Relaxed structures: Sr3Cu2Zn2As4

One point defect at a time was put into Sr3Cu2Zn2As4: As vacancy (4-fold site); Cu-on-As antisite (3-fold site). The perfect cell has 33 atoms. Its lattice was held, and the atoms relaxed.

A neutral As vacancy (4-fold site) in Sr3Cu2Zn2As4 (P-3m1), 33-atom cell, relaxed in r2SCAN:
{"group": "P31m", "cell": {"a": 7.336, "c": 15.817}, "sites": [["As", "1a", 0, 0, 0.8655], ["As", "2b", "1/3", "2/3", 0.3984], ["As", "2b", "1/3", "2/3", 0.8649], ["As", "3c", 0, 0.3258, 0.6017], ["As", "3c", 0, 0.3324, 0.1396], ["Cu", "1a", 0, 0, 0.1419], ["Cu", "2b", "1/3", "2/3", 0.1399], ["Cu", "3c", 0, 0.3335, 0.8637], ["Sr", "3c", 0, 0.6625, 0.2747], ["Sr", "3c", 0, 0.6665, 0.001], ["Sr", "3c", 0, 0.6676, 0.727], ["Zn", "1a", 0, 0, 0.5231], ["Zn", "2b", "1/3", "2/3", 0.5601], ["Zn", "3c", 0, 0.3247, 0.4417]]}

A neutral As vacancy (4-fold site) in Sr3Cu2Zn2As4 (P-3m1), 33-atom cell, relaxed in PBEsol:
{"group": "P31m", "cell": {"a": 7.276, "c": 15.618}, "sites": [["As", "1a", 0, 0, 0.8655], ["As", "2b", "1/3", "2/3", 0.398], ["As", "2b", "1/3", "2/3", 0.865], ["As", "3c", 0, 0.3245, 0.6024], ["As", "3c", 0, 0.3325, 0.1394], ["Cu", "1a", 0, 0, 0.1418], ["Cu", "2b", "1/3", "2/3", 0.1402], ["Cu", "3c", 0, 0.3334, 0.8633], ["Sr", "3c", 0, 0.663, 0.2746], ["Sr", "3c", 0, 0.6665, 0.0012], ["Sr", "3c", 0, 0.6667, 0.7269], ["Zn", "1a", 0, 0, 0.5253], ["Zn", "2b", "1/3", "2/3", 0.5606], ["Zn", "3c", 0, 0.322, 0.4405]]}

A neutral Cu-on-As antisite (3-fold site) in Sr3Cu2Zn2As4 (P-3m1), 33-atom cell, relaxed in r2SCAN:
{"group": "P31m", "cell": {"a": 7.336, "c": 15.817}, "sites": [["As", "1a", 0, 0, 0.3958], ["As", "2b", "1/3", "2/3", 0.396], ["As", "2b", "1/3", "2/3", 0.8644], ["As", "3c", 0, 0.333, 0.6047], ["As", "3c", 0, 0.3331, 0.1352], ["Cu", "1a", 0, 0, 0.1343], ["Cu", "1a", 0, 0, 0.8649], ["Cu", "2b", "1/3", "2/3", 0.136], ["Cu", "3c", 0, 0.331, 0.8639], ["Sr", "3c", 0, 0.6656, 0.9994], ["Sr", "3c", 0, 0.666, 0.7296], ["Sr", "3c", 0, 0.6667, 0.2708], ["Zn", "1a", 0, 0, 0.5594], ["Zn", "2b", "1/3", "2/3", 0.5598], ["Zn", "3c", 0, 0.3332, 0.4408]]}

A neutral Cu-on-As antisite (3-fold site) in Sr3Cu2Zn2As4 (P-3m1), 33-atom cell, relaxed in PBEsol:
{"group": "P31m", "cell": {"a": 7.276, "c": 15.618}, "sites": [["As", "1a", 0, 0, 0.3949], ["As", "2b", "1/3", "2/3", 0.395], ["As", "2b", "1/3", "2/3", 0.8644], ["As", "3c", 0, 0.3331, 0.6054], ["As", "3c", 0, 0.3333, 0.1354], ["Cu", "1a", 0, 0, 0.1348], ["Cu", "1a", 0, 0, 0.8649], ["Cu", "2b", "1/3", "2/3", 0.1366], ["Cu", "3c", 0, 0.3323, 0.8637], ["Sr", "3c", 0, 0.6659, 0.9999], ["Sr", "3c", 0, 0.6664, 0.7291], ["Sr", "3c", 0, 0.6669, 0.271], ["Zn", "1a", 0, 0, 0.5597], ["Zn", "2b", "1/3", "2/3", 0.56], ["Zn", "3c", 0, 0.3333, 0.4402]]}
